Relaxed structures: Ta2NbVN4

In Ta2NbVN4, every V atom was replaced by Ti, Ru or Hf. Each began in the structure of Ta2NbVN4, and the atoms and the lattice relaxed within its symmetry.

Ta2NbVN4 (Pmm2), relaxed in rVV10 (VASP):
{"group": "Pmm2", "cell": {"a": 2.942, "b": 5.725, "c": 5.082}, "sites": [["N", "2g", 0, 0.2457, 0.6624], ["N", "2h", 0.5, 0.2426, 0.1712], ["Nb", "1c", 0.5, 0, 0.835], ["Ta", "1b", 0, 0.5, 0.3333], ["Ta", "1d", 0.5, 0.5, 0.8331], ["V", "1a", 0, 0, 0.3314]]}

Ta2NbVN4 (Pmm2), relaxed in TM (VASP):
{"group": "Pmm2", "cell": {"a": 2.903, "b": 5.66, "c": 5.013}, "sites": [["N", "2g", 0, 0.2463, 0.6623], ["N", "2h", 0.5, 0.243, 0.1714], ["Nb", "1c", 0.5, 0, 0.8348], ["Ta", "1b", 0, 0.5, 0.3332], ["Ta", "1d", 0.5, 0.5, 0.8332], ["V", "1a", 0, 0, 0.3314]]}

Ta2NbVN4 (Pmm2), relaxed in r2SCAN+SOC (our DFT code):
{"group": "Pmm2", "cell": {"a": 2.904, "b": 5.646, "c": 5.017}, "sites": [["N", "2g", 0, 0.2468, 0.6623], ["N", "2h", 0.5, 0.2433, 0.1714], ["Nb", "1c", 0.5, 0, 0.835], ["Ta", "1b", 0, 0.5, 0.3333], ["Ta", "1d", 0.5, 0.5, 0.8331], ["V", "1a", 0, 0, 0.3313]]}

Ta2NbVN4 (Pmm2), relaxed in HSEsol (our DFT code):
{"group": "Pmm2", "cell": {"a": 2.874, "b": 5.589, "c": 4.964}, "sites": [["N", "2g", 0, 0.2456, 0.6623], ["N", "2h", 0.5, 0.2415, 0.1714], ["Nb", "1c", 0.5, 0, 0.835], ["Ta", "1b", 0, 0.5, 0.3332], ["Ta", "1d", 0.5, 0.5, 0.8331], ["V", "1a", 0, 0, 0.3311]]}

Ta2NbTiN4 (Pmm2), relaxed in PBEsol (our DFT code):
{"group": "Pmm2", "cell": {"a": 2.913, "b": 5.636, "c": 5.051}, "sites": [["N", "2g", 0, 0.25, 0.6637], ["N", "2h", 0.5, 0.25, 0.1691], ["Nb", "1c", 0.5, 0, 0.8348], ["Ta", "1b", 0, 0.5, 0.3323], ["Ta", "1d", 0.5, 0.5, 0.8352], ["Ti", "1a", 0, 0, 0.3321]]}

Ta2NbTiN4 (Pmm2), relaxed in r2SCAN+SOC (our DFT code):
{"group": "Pmm2", "cell": {"a": 2.929, "b": 5.666, "c": 5.077}, "sites": [["N", "2g", 0, 0.2506, 0.6637], ["N", "2h", 0.5, 0.2507, 0.1692], ["Nb", "1c", 0.5, 0, 0.835], ["Ta", "1b", 0, 0.5, 0.3324], ["Ta", "1d", 0.5, 0.5, 0.8353], ["Ti", "1a", 0, 0, 0.3315]]}

Ta2NbTiN4 (Pmm2), relaxed in HSE06 (our DFT code):
{"group": "Pmm2", "cell": {"a": 2.917, "b": 5.643, "c": 5.06}, "sites": [["N", "2g", 0, 0.2492, 0.6638], ["N", "2h", 0.5, 0.2495, 0.1691], ["Nb", "1c", 0.5, 0, 0.8356], ["Ta", "1b", 0, 0.5, 0.3327], ["Ta", "1d", 0.5, 0.5, 0.8354], ["Ti", "1a", 0, 0, 0.3305]]}

Ta2NbTiN4 (Pmm2), relaxed in HSEsol (our DFT code):
{"group": "Pmm2", "cell": {"a": 2.9, "b": 5.611, "c": 5.03}, "sites": [["N", "2g", 0, 0.2492, 0.6636], ["N", "2h", 0.5, 0.2492, 0.1693], ["Nb", "1c", 0.5, 0, 0.8354], ["Ta", "1b", 0, 0.5, 0.3326], ["Ta", "1d", 0.5, 0.5, 0.8354], ["Ti", "1a", 0, 0, 0.3308]]}

Ta2NbRuN4 (Pmm2), unstable to distortion according to a learned potential, relaxed in PBEsol (our DFT code):
{"group": "Pmm2", "cell": {"a": 2.934, "b": 5.688, "c": 5.031}, "sites": [["N", "2g", 0, 0.2486, 0.6712], ["N", "2h", 0.5, 0.2679, 0.1558], ["Nb", "1c", 0.5, 0, 0.8391], ["Ru", "1a", 0, 0, 0.3569], ["Ta", "1b", 0, 0.5, 0.3235], ["Ta", "1d", 0.5, 0.5, 0.8266]]}

Ta2NbRuN4 (Pmm2), unstable to distortion according to a learned potential, relaxed in r2SCAN+SOC (our DFT code):
{"group": "Pmm2", "cell": {"a": 2.952, "b": 5.721, "c": 5.065}, "sites": [["N", "2g", 0, 0.2486, 0.6709], ["N", "2h", 0.5, 0.2705, 0.1522], ["Nb", "1c", 0.5, 0, 0.843], ["Ru", "1a", 0, 0, 0.3653], ["Ta", "1b", 0, 0.5, 0.321], ["Ta", "1d", 0.5, 0.5, 0.8244]]}

Ta2NbRuN4 (Pmm2), unstable to distortion according to a learned potential, relaxed in HSE06 (our DFT code):
{"group": "Pmm2", "cell": {"a": 2.944, "b": 5.692, "c": 5.073}, "sites": [["N", "2g", 0, 0.2466, 0.6708], ["N", "2h", 0.5, 0.2724, 0.1448], ["Nb", "1c", 0.5, 0, 0.8529], ["Ru", "1a", 0, 0, 0.3771], ["Ta", "1b", 0, 0.5, 0.3179], ["Ta", "1d", 0.5, 0.5, 0.8208]]}

Ta2NbRuN4 (Pmm2), unstable to distortion according to a learned potential, relaxed in HSEsol (our DFT code):
{"group": "Pmm2", "cell": {"a": 2.925, "b": 5.659, "c": 5.041}, "sites": [["N", "2g", 0, 0.2465, 0.6703], ["N", "2h", 0.5, 0.2716, 0.1459], ["Nb", "1c", 0.5, 0, 0.852], ["Ru", "1a", 0, 0, 0.3758], ["Ta", "1b", 0, 0.5, 0.3187], ["Ta", "1d", 0.5, 0.5, 0.8212]]}

Ta2NbHfN4 (Pmm2), relaxed in PBEsol (our DFT code):
{"group": "Pmm2", "cell": {"a": 2.955, "b": 5.745, "c": 5.126}, "sites": [["Hf", "1a", 0, 0, 0.3335], ["N", "2g", 0, 0.2554, 0.6682], ["N", "2h", 0.5, 0.2586, 0.165], ["Nb", "1c", 0.5, 0, 0.8327], ["Ta", "1b", 0, 0.5, 0.3315], ["Ta", "1d", 0.5, 0.5, 0.8359]]}

Ta2NbHfN4 (Pmm2), relaxed in rVV10 (VASP):
{"group": "Pmm2", "cell": {"a": 3.008, "b": 5.854, "c": 5.215}, "sites": [["Hf", "1a", 0, 0, 0.3334], ["N", "2g", 0, 0.2549, 0.6674], ["N", "2h", 0.5, 0.2578, 0.166], ["Nb", "1c", 0.5, 0, 0.8323], ["Ta", "1b", 0, 0.5, 0.3316], ["Ta", "1d", 0.5, 0.5, 0.836]]}

Ta2NbHfN4 (Pmm2), relaxed in TM (VASP):
{"group": "Pmm2", "cell": {"a": 2.965, "b": 5.779, "c": 5.141}, "sites": [["Hf", "1a", 0, 0, 0.3334], ["N", "2g", 0, 0.2549, 0.6673], ["N", "2h", 0.5, 0.2576, 0.166], ["Nb", "1c", 0.5, 0, 0.8325], ["Ta", "1b", 0, 0.5, 0.3317], ["Ta", "1d", 0.5, 0.5, 0.836]]}

Ta2NbHfN4 (Pmm2), relaxed in r2SCAN+SOC (our DFT code):
{"group": "Pmm2", "cell": {"a": 2.97, "b": 5.775, "c": 5.149}, "sites": [["Hf", "1a", 0, 0, 0.3333], ["N", "2g", 0, 0.256, 0.6673], ["N", "2h", 0.5, 0.2588, 0.166], ["Nb", "1c", 0.5, 0, 0.8323], ["Ta", "1b", 0, 0.5, 0.3317], ["Ta", "1d", 0.5, 0.5, 0.836]]}

Ta2NbHfN4 (Pmm2), relaxed in HSE06 (our DFT code):
{"group": "Pmm2", "cell": {"a": 2.961, "b": 5.757, "c": 5.139}, "sites": [["Hf", "1a", 0, 0, 0.3328], ["N", "2g", 0, 0.2552, 0.668], ["N", "2h", 0.5, 0.2589, 0.1652], ["Nb", "1c", 0.5, 0, 0.8328], ["Ta", "1b", 0, 0.5, 0.3317], ["Ta", "1d", 0.5, 0.5, 0.8363]]}

Ta2NbHfN4 (Pmm2), relaxed in HSEsol (our DFT code):
{"group": "Pmm2", "cell": {"a": 2.943, "b": 5.722, "c": 5.111}, "sites": [["Hf", "1a", 0, 0, 0.333], ["N", "2g", 0, 0.2551, 0.668], ["N", "2h", 0.5, 0.2587, 0.1651], ["Nb", "1c", 0.5, 0, 0.833], ["Ta", "1b", 0, 0.5, 0.3317], ["Ta", "1d", 0.5, 0.5, 0.8362]]}

Ta2NbTiN4 (Pmm2), held on the lattice of Ta2NbVN4, relaxed in r2SCAN (our DFT code):
{"group": "Pmm2", "cell": {"a": 2.905, "b": 5.647, "c": 5.018}, "sites": [["N", "2g", 0, 0.2501, 0.6636], ["N", "2h", 0.5, 0.2499, 0.1696], ["Nb", "1c", 0.5, 0, 0.8348], ["Ta", "1b", 0, 0.5, 0.3323], ["Ta", "1d", 0.5, 0.5, 0.8351], ["Ti", "1a", 0, 0, 0.3316]]}

Ta2NbTiN4 (Pmm2), held on the lattice of Ta2NbVN4, relaxed in PBEsol (our DFT code):
{"group": "Pmm2", "cell": {"a": 2.889, "b": 5.617, "c": 4.993}, "sites": [["N", "2g", 0, 0.2496, 0.6635], ["N", "2h", 0.5, 0.2492, 0.1695], ["Nb", "1c", 0.5, 0, 0.8346], ["Ta", "1b", 0, 0.5, 0.3322], ["Ta", "1d", 0.5, 0.5, 0.835], ["Ti", "1a", 0, 0, 0.3321]]}

Ta2NbTiN4 (Pmm2), held on the lattice of Ta2NbVN4, relaxed in r2SCAN+SOC (our DFT code):
{"group": "Pmm2", "cell": {"a": 2.904, "b": 5.646, "c": 5.017}, "sites": [["N", "2g", 0, 0.2502, 0.6635], ["N", "2h", 0.5, 0.25, 0.1696], ["Nb", "1c", 0.5, 0, 0.8348], ["Ta", "1b", 0, 0.5, 0.3324], ["Ta", "1d", 0.5, 0.5, 0.8351], ["Ti", "1a", 0, 0, 0.3316]]}

Ta2NbTiN4 (Pmm2), held on the lattice of Ta2NbVN4, relaxed in HSE06 (our DFT code):
{"group": "Pmm2", "cell": {"a": 2.891, "b": 5.62, "c": 4.992}, "sites": [["N", "2g", 0, 0.2488, 0.6636], ["N", "2h", 0.5, 0.2488, 0.1696], ["Nb", "1c", 0.5, 0, 0.8352], ["Ta", "1b", 0, 0.5, 0.3326], ["Ta", "1d", 0.5, 0.5, 0.8351], ["Ti", "1a", 0, 0, 0.3307]]}

Ta2NbTiN4 (Pmm2), held on the lattice of Ta2NbVN4, relaxed in HSEsol (our DFT code):
{"group": "Pmm2", "cell": {"a": 2.874, "b": 5.589, "c": 4.964}, "sites": [["N", "2g", 0, 0.2488, 0.6634], ["N", "2h", 0.5, 0.2485, 0.1698], ["Nb", "1c", 0.5, 0, 0.835], ["Ta", "1b", 0, 0.5, 0.3325], ["Ta", "1d", 0.5, 0.5, 0.8351], ["Ti", "1a", 0, 0, 0.331]]}
